Relaxed structures: La2InTe

In La2InTe, every In atom was replaced by Al, Ga or Tl. Each began in the structure of La2InTe, and the atoms and the lattice relaxed within its symmetry.

La2InTe (Cmcm), relaxed in BEEF-vdW (VASP):
{"group": "Cmcm", "cell": {"a": 4.75, "b": 25.245, "c": 4.575}, "sites": [["In", "4c", 0, 0.4587, 0.75], ["La", "4c", 0, 0.0643, 0.75], ["La", "4c", 0, 0.3216, 0.75], ["Te", "4c", 0, 0.192, 0.75]]}

La2InTe (Cmcm), relaxed in r2SCAN+D4 (our DFT code):
{"group": "Cmcm", "cell": {"a": 4.726, "b": 25.025, "c": 4.537}, "sites": [["In", "4c", 0, 0.46, 0.25], ["La", "4c", 0, 0.064, 0.25], ["La", "4c", 0, 0.3211, 0.25], ["Te", "4c", 0, 0.1917, 0.25]]}

La2InTe (Cmcm), relaxed in HSE06 (our DFT code):
{"group": "Cmcm", "cell": {"a": 4.731, "b": 25.025, "c": 4.528}, "sites": [["In", "4c", 0, 0.4603, 0.75], ["La", "4c", 0, 0.0647, 0.75], ["La", "4c", 0, 0.3206, 0.75], ["Te", "4c", 0, 0.1919, 0.75]]}

La2InTe (Cmcm), relaxed in LDA (CP2K):
{"group": "Cmcm", "cell": {"a": 4.626, "b": 24.672, "c": 4.449}, "sites": [["In", "4c", 0, 0.4596, 0.75], ["La", "4c", 0, 0.0649, 0.75], ["La", "4c", 0, 0.3206, 0.75], ["Te", "4c", 0, 0.1921, 0.75]]}

La2AlTe (Cmcm), relaxed in PBEsol (our DFT code):
{"group": "Cmcm", "cell": {"a": 4.622, "b": 24.501, "c": 4.381}, "sites": [["Al", "4c", 0, 0.4657, 0.75], ["La", "4c", 0, 0.063, 0.75], ["La", "4c", 0, 0.3226, 0.75], ["Te", "4c", 0, 0.1924, 0.75]]}

La2AlTe (Cmcm), relaxed in BEEF-vdW (VASP):
{"group": "Cmcm", "cell": {"a": 4.704, "b": 24.819, "c": 4.451}, "sites": [["Al", "4c", 0, 0.4658, 0.25], ["La", "4c", 0, 0.0625, 0.25], ["La", "4c", 0, 0.3258, 0.25], ["Te", "4c", 0, 0.1929, 0.25]]}

La2AlTe (Cmcm), relaxed in r2SCAN+D4 (our DFT code):
{"group": "Cmcm", "cell": {"a": 4.697, "b": 24.726, "c": 4.436}, "sites": [["Al", "4c", 0, 0.4659, 0.25], ["La", "4c", 0, 0.0621, 0.25], ["La", "4c", 0, 0.3236, 0.25], ["Te", "4c", 0, 0.1919, 0.25]]}

La2AlTe (Cmcm), relaxed in HSE06 (our DFT code):
{"group": "Cmcm", "cell": {"a": 4.689, "b": 24.75, "c": 4.43}, "sites": [["Al", "4c", 0, 0.4662, 0.25], ["La", "4c", 0, 0.063, 0.25], ["La", "4c", 0, 0.323, 0.25], ["Te", "4c", 0, 0.1923, 0.25]]}

La2GaTe (Cmcm), relaxed in BEEF-vdW (VASP):
{"group": "Cmcm", "cell": {"a": 4.653, "b": 24.602, "c": 4.454}, "sites": [["Ga", "4c", 0, 0.4634, 0.75], ["La", "4c", 0, 0.0609, 0.75], ["La", "4c", 0, 0.3277, 0.75], ["Te", "4c", 0, 0.1927, 0.75]]}

La2GaTe (Cmcm), relaxed in r2SCAN+D4 (our DFT code):
{"group": "Cmcm", "cell": {"a": 4.643, "b": 24.393, "c": 4.415}, "sites": [["Ga", "4c", 0, 0.4647, 0.75], ["La", "4c", 0, 0.0601, 0.75], ["La", "4c", 0, 0.3255, 0.75], ["Te", "4c", 0, 0.1916, 0.75]]}

La2GaTe (Cmcm), relaxed in LDA (CP2K):
{"group": "Cmcm", "cell": {"a": 4.55, "b": 24.087, "c": 4.335}, "sites": [["Ga", "4c", 0, 0.4647, 0.75], ["La", "4c", 0, 0.0616, 0.75], ["La", "4c", 0, 0.3259, 0.75], ["Te", "4c", 0, 0.1928, 0.75]]}

La2TlTe (Cmcm), relaxed in r2SCAN (our DFT code):
{"group": "Cmcm", "cell": {"a": 4.715, "b": 25.129, "c": 4.571}, "sites": [["La", "4c", 0, 0.0635, 0.75], ["La", "4c", 0, 0.3202, 0.75], ["Te", "4c", 0, 0.1911, 0.75], ["Tl", "4c", 0, 0.4561, 0.75]]}

La2TlTe (Cmcm), relaxed in PBEsol (our DFT code):
{"group": "Cmcm", "cell": {"a": 4.622, "b": 24.832, "c": 4.512}, "sites": [["La", "4c", 0, 0.0644, 0.25], ["La", "4c", 0, 0.3192, 0.25], ["Te", "4c", 0, 0.1913, 0.25], ["Tl", "4c", 0, 0.4562, 0.25]]}

La2TlTe (Cmcm), relaxed in BEEF-vdW (VASP):
{"group": "Cmcm", "cell": {"a": 4.728, "b": 25.348, "c": 4.615}, "sites": [["La", "4c", 0, 0.0643, 0.75], ["La", "4c", 0, 0.3205, 0.75], ["Te", "4c", 0, 0.1916, 0.75], ["Tl", "4c", 0, 0.4547, 0.75]]}

La2TlTe (Cmcm), relaxed in r2SCAN+D4 (our DFT code):
{"group": "Cmcm", "cell": {"a": 4.7, "b": 25.048, "c": 4.557}, "sites": [["La", "4c", 0, 0.0636, 0.75], ["La", "4c", 0, 0.3203, 0.75], ["Te", "4c", 0, 0.1911, 0.75], ["Tl", "4c", 0, 0.4562, 0.75]]}

La2TlTe (Cmcm), relaxed in HSE06 (our DFT code):
{"group": "Cmcm", "cell": {"a": 4.737, "b": 25.046, "c": 4.518}, "sites": [["La", "4c", 0, 0.0643, 0.25], ["La", "4c", 0, 0.3199, 0.25], ["Te", "4c", 0, 0.1915, 0.25], ["Tl", "4c", 0, 0.4565, 0.25]]}

La2AlTe (Cmcm), held on the lattice of La2InTe, relaxed in r2SCAN (our DFT code):
{"group": "Cmcm", "cell": {"a": 4.741, "b": 25.101, "c": 4.552}, "sites": [["Al", "4c", 0, 0.4662, 0.75], ["La", "4c", 0, 0.0616, 0.75], ["La", "4c", 0, 0.3224, 0.75], ["Te", "4c", 0, 0.1912, 0.75]]}

La2AlTe (Cmcm), held on the lattice of La2InTe, relaxed in PBEsol (our DFT code):
{"group": "Cmcm", "cell": {"a": 4.651, "b": 24.802, "c": 4.477}, "sites": [["Al", "4c", 0, 0.466, 0.75], ["La", "4c", 0, 0.0626, 0.75], ["La", "4c", 0, 0.3215, 0.75], ["Te", "4c", 0, 0.1916, 0.75]]}

La2AlTe (Cmcm), held on the lattice of La2InTe, relaxed in BEEF-vdW (VASP):
{"group": "Cmcm", "cell": {"a": 4.749, "b": 25.244, "c": 4.575}, "sites": [["Al", "4c", 0, 0.4659, 0.75], ["La", "4c", 0, 0.0617, 0.75], ["La", "4c", 0, 0.3252, 0.75], ["Te", "4c", 0, 0.1919, 0.75]]}

La2AlTe (Cmcm), held on the lattice of La2InTe, relaxed in r2SCAN+D4 (our DFT code):
{"group": "Cmcm", "cell": {"a": 4.725, "b": 25.025, "c": 4.537}, "sites": [["Al", "4c", 0, 0.4661, 0.75], ["La", "4c", 0, 0.0617, 0.75], ["La", "4c", 0, 0.3226, 0.75], ["Te", "4c", 0, 0.1913, 0.75]]}

La2AlTe (Cmcm), held on the lattice of La2InTe, relaxed in HSE06 (our DFT code):
{"group": "Cmcm", "cell": {"a": 4.732, "b": 25.028, "c": 4.527}, "sites": [["Al", "4c", 0, 0.4663, 0.75], ["La", "4c", 0, 0.0625, 0.75], ["La", "4c", 0, 0.3222, 0.75], ["Te", "4c", 0, 0.1917, 0.75]]}
